Relaxed structures: HfO2

Films of HfO2 with (100) faces were cut to different thicknesses. Each has the bulk's composition, and bare surfaces. The in-plane lattice was held at the bulk's, and all atoms relaxed.

The (100) surface of HfO2 (P42/nmc), 5.4 Å film, relaxed in PBE:
9
Lattice="3.6044 0 0 0 5.2644 0 0 0 16.5888" pbc="T T F"
O 1.802 4.244 6.338
O 1.802 1.448 6.561
Hf 0 5.26 6.656
O 0 1.223 8.294
Hf 1.802 2.527 8.294
O 0 3.878 8.294
Hf 0 5.26 9.933
O 1.802 1.448 10.028
O 1.802 4.244 10.25
